Relaxed structures: Ga2AlAsSb2

Biaxial strain was applied to Ga2AlAsSb2 in the (001) plane. Positive strain is tensile. Indices refer to the conventional cell of the ordered crystal (Imm2). On the tetragonal axes of the simpler crystal in which Al and Ga aren't told apart, (001) is of the type {001}. The atoms and the rest of the lattice relaxed, so that the only stress is the imposed one.

Ga2AlAsSb2 (Imm2), relaxed in MS2 (VASP):
{"group": "Imm2", "cell": {"a": 4.21, "b": 4.216, "c": 17.933}, "sites": [["Al", "2a", 0, 0, 0.325], ["As", "2b", 0, 0.5, 0.7499], ["Ga", "2a", 0, 0, 0.0005], ["Ga", "2a", 0, 0, 0.6739], ["Sb", "2b", 0, 0.5, 0.087], ["Sb", "2b", 0, 0.5, 0.4137]]}

Ga2AlAsSb2 (Imm2), -1% biaxial strain in the (001) plane, relaxed in r2SCAN (VASP):
{"group": "Imm2", "cell": {"a": 4.196, "b": 4.205, "c": 18.073}, "sites": [["Al", "2b", 0, 0.5, 0.3251], ["As", "2a", 0, 0, 0.7502], ["Ga", "2b", 0, 0.5, 0.0003], ["Ga", "2b", 0, 0.5, 0.674], ["Sb", "2a", 0, 0, 0.087], ["Sb", "2a", 0, 0, 0.4134]]}

Ga2AlAsSb2 (Imm2), -1% biaxial strain in the (001) plane, relaxed in PBE (GPAW):
{"group": "Imm2", "cell": {"a": 4.245, "b": 4.256, "c": 18.266}, "sites": [["Al", "2a", 0, 0, 0.3256], ["As", "2b", 0, 0.5, 0.7507], ["Ga", "2a", 0, 0, 0.0001], ["Ga", "2a", 0, 0, 0.6738], ["Sb", "2b", 0, 0.5, 0.0868], ["Sb", "2b", 0, 0.5, 0.4129]]}

Ga2AlAsSb2 (Imm2), -1% biaxial strain in the (001) plane, relaxed in MS2 (VASP):
{"group": "Imm2", "cell": {"a": 4.169, "b": 4.173, "c": 18.107}, "sites": [["Al", "2b", 0, 0.5, 0.3251], ["As", "2a", 0, 0, 0.7499], ["Ga", "2b", 0, 0.5, 0.0002], ["Ga", "2b", 0, 0.5, 0.6742], ["Sb", "2a", 0, 0, 0.0869], ["Sb", "2a", 0, 0, 0.4137]]}

Ga2AlAsSb2 (Imm2), -2% biaxial strain in the (001) plane, relaxed in r2SCAN (VASP):
{"group": "Imm2", "cell": {"a": 4.154, "b": 4.162, "c": 18.233}, "sites": [["Al", "2a", 0, 0, 0.3252], ["As", "2b", 0, 0.5, 0.7501], ["Ga", "2a", 0, 0, 0.0004], ["Ga", "2a", 0, 0, 0.6739], ["Sb", "2b", 0, 0.5, 0.087], ["Sb", "2b", 0, 0.5, 0.4135]]}

Ga2AlAsSb2 (Imm2), -2% biaxial strain in the (001) plane, relaxed in PBE (GPAW):
{"group": "Imm2", "cell": {"a": 4.202, "b": 4.213, "c": 18.427}, "sites": [["Al", "2a", 0, 0, 0.3257], ["As", "2b", 0, 0.5, 0.7507], ["Ga", "2a", 0, 0, 0.0001], ["Ga", "2a", 0, 0, 0.6738], ["Sb", "2b", 0, 0.5, 0.0868], ["Sb", "2b", 0, 0.5, 0.413]]}

Ga2AlAsSb2 (Imm2), -2% biaxial strain in the (001) plane, relaxed in MS2 (VASP):
{"group": "Imm2", "cell": {"a": 4.126, "b": 4.131, "c": 18.255}, "sites": [["Al", "2b", 0, 0.5, 0.3251], ["As", "2a", 0, 0, 0.7498], ["Ga", "2b", 0, 0.5, 0.0001], ["Ga", "2b", 0, 0.5, 0.6743], ["Sb", "2a", 0, 0, 0.0869], ["Sb", "2a", 0, 0, 0.4137]]}

Ga2AlAsSb2 (Imm2), -3% biaxial strain in the (001) plane, relaxed in r2SCAN (VASP):
{"group": "Imm2", "cell": {"a": 4.111, "b": 4.12, "c": 18.389}, "sites": [["Al", "2b", 0, 0.5, 0.3252], ["As", "2a", 0, 0, 0.75], ["Ga", "2b", 0, 0.5, 0.0004], ["Ga", "2b", 0, 0.5, 0.6739], ["Sb", "2a", 0, 0, 0.0869], ["Sb", "2a", 0, 0, 0.4136]]}

Ga2AlAsSb2 (Imm2), -3% biaxial strain in the (001) plane, relaxed in PBE (GPAW):
{"group": "Imm2", "cell": {"a": 4.159, "b": 4.17, "c": 18.588}, "sites": [["Al", "2a", 0, 0, 0.3257], ["As", "2b", 0, 0.5, 0.7506], ["Ga", "2a", 0, 0, 0.0001], ["Ga", "2a", 0, 0, 0.6738], ["Sb", "2b", 0, 0.5, 0.0867], ["Sb", "2b", 0, 0.5, 0.4131]]}

Ga2AlAsSb2 (Imm2), -3% biaxial strain in the (001) plane, relaxed in MS2 (VASP):
{"group": "Imm2", "cell": {"a": 4.084, "b": 4.089, "c": 18.389}, "sites": [["Al", "2a", 0, 0, 0.3251], ["As", "2b", 0, 0.5, 0.7497], ["Ga", "2a", 0, 0, 0.0002], ["Ga", "2a", 0, 0, 0.6743], ["Sb", "2b", 0, 0.5, 0.0869], ["Sb", "2b", 0, 0.5, 0.4138]]}

Ga2AlAsSb2 (Imm2), -3% biaxial strain in the (001) plane, other dimensions held, relaxed in r2SCAN (VASP):
{"group": "Imm2", "cell": {"a": 4.111, "b": 4.12, "c": 17.911}, "sites": [["Al", "2b", 0, 0.5, 0.3249], ["As", "2a", 0, 0, 0.7501], ["Ga", "2b", 0, 0.5, 0.0004], ["Ga", "2b", 0, 0.5, 0.6742], ["Sb", "2a", 0, 0, 0.087], ["Sb", "2a", 0, 0, 0.4134]]}

Ga2AlAsSb2 (Imm2), -3% biaxial strain in the (001) plane, other dimensions held, relaxed in PBE (GPAW):
{"group": "Imm2", "cell": {"a": 4.159, "b": 4.17, "c": 18.103}, "sites": [["Al", "2b", 0, 0.5, 0.3255], ["As", "2a", 0, 0, 0.7507], ["Ga", "2b", 0, 0.5, 0.0001], ["Ga", "2b", 0, 0.5, 0.674], ["Sb", "2a", 0, 0, 0.0868], ["Sb", "2a", 0, 0, 0.413]]}

Ga2AlAsSb2 (Imm2), -3% biaxial strain in the (001) plane, other dimensions held, relaxed in MS2 (VASP):
{"group": "Imm2", "cell": {"a": 4.084, "b": 4.089, "c": 17.936}, "sites": [["Al", "2b", 0, 0.5, 0.325], ["As", "2a", 0, 0, 0.7496], ["Ga", "2b", 0, 0.5, 0.0006], ["Ga", "2b", 0, 0.5, 0.6738], ["Sb", "2a", 0, 0, 0.087], ["Sb", "2a", 0, 0, 0.4141]]}
